Relaxed structures: GaAl3As4

One point defect at a time was put into GaAl3As4: Al-on-As antisite (site 4 of 4); Ga-on-As antisite (site 4 of 4). The perfect cell has 32 atoms. Its lattice was held, and the atoms relaxed.

A neutral Al-on-As antisite (site 4 of 4) in GaAl3As4 (P3m1), 32-atom cell, spin-polarized, relaxed in r2SCAN (VASP):
{"group": "P3m1", "cell": {"a": 8.005, "c": 13.174}, "sites": [["Al", "1b", "1/3", "2/3", 0.0707], ["Al", "1b", "1/3", "2/3", 0.2599], ["Al", "1b", "1/3", "2/3", 0.7494], ["Al", "1c", "2/3", "1/3", 0.0001], ["Al", "3d", 0.1622, 0.3243, 0.9926], ["Al", "3d", 0.3312, 0.1656, 0.2515], ["Al", "3d", 0.3362, 0.1681, 0.7476], ["As", "1b", "1/3", "2/3", 0.5627], ["As", "1c", "2/3", "1/3", 0.3098], ["As", "1c", "2/3", "1/3", 0.8137], ["As", "3d", 0.1651, 0.3301, 0.808], ["As", "3d", 0.1653, 0.3305, 0.316], ["As", "3d", 0.3336, 0.1668, 0.0635], ["As", "3d", 0.3364, 0.1682, 0.5625], ["Ga", "1c", "2/3", "1/3", 0.4962], ["Ga", "3d", 0.1656, 0.3311, 0.5013]]}

A neutral Al-on-As antisite (site 4 of 4) in GaAl3As4 (P3m1), 32-atom cell, spin-polarized, relaxed in PBEsol (VASP):
{"group": "P3m1", "cell": {"a": 8.009, "c": 13.172}, "sites": [["Al", "1a", 0, 0, 0.0712], ["Al", "1a", 0, 0, 0.2607], ["Al", "1a", 0, 0, 0.7494], ["Al", "1b", "1/3", "2/3", 0.0007], ["Al", "3d", 0.0035, 0.5017, 0.7474], ["Al", "3d", 0.3411, 0.1706, 0.9926], ["Al", "3d", 0.5012, 0.0024, 0.2514], ["As", "1a", 0, 0, 0.5622], ["As", "1b", "1/3", "2/3", 0.3096], ["As", "1b", "1/3", "2/3", 0.8141], ["As", "3d", 0.0036, 0.5018, 0.562], ["As", "3d", 0.3363, 0.1682, 0.3165], ["As", "3d", 0.3368, 0.1684, 0.8076], ["As", "3d", 0.5001, 0.0003, 0.0635], ["Ga", "1b", "1/3", "2/3", 0.4957], ["Ga", "3d", 0.3358, 0.1679, 0.5018]]}

A neutral Ga-on-As antisite (site 4 of 4) in GaAl3As4 (P3m1), 32-atom cell, spin-polarized, relaxed in r2SCAN (VASP):
{"group": "P3m1", "cell": {"a": 8.005, "c": 13.174}, "sites": [["Al", "1a", 0, 0, 0.2559], ["Al", "1a", 0, 0, 0.7492], ["Al", "1b", "1/3", "2/3", 0.0003], ["Al", "3d", 0.0022, 0.5011, 0.7482], ["Al", "3d", 0.3357, 0.1678, 0.9944], ["Al", "3d", 0.5009, 0.0018, 0.2511], ["As", "1a", 0, 0, 0.5625], ["As", "1b", "1/3", "2/3", 0.3102], ["As", "1b", "1/3", "2/3", 0.8135], ["As", "3d", 0.0023, 0.5012, 0.5625], ["As", "3d", 0.3352, 0.1676, 0.315], ["As", "3d", 0.3357, 0.1678, 0.8091], ["As", "3d", 0.5001, 0.0001, 0.0632], ["Ga", "1a", 0, 0, 0.0708], ["Ga", "1b", "1/3", "2/3", 0.4967], ["Ga", "3d", 0.3351, 0.1675, 0.5007]]}

A neutral Ga-on-As antisite (site 4 of 4) in GaAl3As4 (P3m1), 32-atom cell, spin-polarized, relaxed in PBEsol (VASP):
{"group": "P3m1", "cell": {"a": 8.009, "c": 13.172}, "sites": [["Al", "1a", 0, 0, 0.2564], ["Al", "1a", 0, 0, 0.7491], ["Al", "1b", "1/3", "2/3", 0.0009], ["Al", "3d", 0.0027, 0.5014, 0.7481], ["Al", "3d", 0.3341, 0.1671, 0.9943], ["Al", "3d", 0.5009, 0.0019, 0.2511], ["As", "1a", 0, 0, 0.562], ["As", "1b", "1/3", "2/3", 0.3102], ["As", "1b", "1/3", "2/3", 0.8139], ["As", "3d", 0.0027, 0.5013, 0.562], ["As", "3d", 0.3353, 0.1676, 0.3154], ["As", "3d", 0.3359, 0.168, 0.8089], ["As", "3d", 0.5004, 0.0008, 0.0631], ["Ga", "1a", 0, 0, 0.0715], ["Ga", "1b", "1/3", "2/3", 0.4966], ["Ga", "3d", 0.3353, 0.1676, 0.501]]}
